Relaxed structures: Si3N4

One point defect at a time was put into Si3N4: Si vacancy; Si interstitial; O interstitial. The perfect cell has 28 atoms. Its lattice was held, and the atoms relaxed.

A neutral O interstitial in Si3N4 (P63/m), 28-atom cell, relaxed in PBEsol (VASP):
29
Lattice="0 0 5.8223 7.627 0 0 3.8135 6.6052 0" pbc="T T T"
Si 5.266 1.115 0.949
Si 2.283 1.516 0.939
N 3.89 2.183 0.937
Si 4.045 3.886 0.89
N 10.084 4.552 0.946
N 6.449 6.423 0.906
N 6.643 2.183 0.954
N 5.292 0.174 2.404
N 1.441 1.96 2.404
Si 7.47 2.684 2.404
N 4.818 4.411 2.404
N 7.636 4.409 2.404
Si 9.252 5.045 2.404
Si 6.276 5.559 2.404
O 4.472 5.879 2.404
Si 5.266 1.115 3.858
Si 2.283 1.516 3.868
N 3.89 2.183 3.87
N 6.643 2.183 3.853
Si 4.045 3.886 3.917
N 10.084 4.552 3.861
N 6.449 6.423 3.901
N 5.344 0.171 5.315
N 1.422 1.943 5.315
Si 7.461 2.655 5.315
N 7.689 4.362 5.315
N 4.894 4.464 5.315
Si 9.271 5.044 5.315
Si 6.36 5.451 5.315
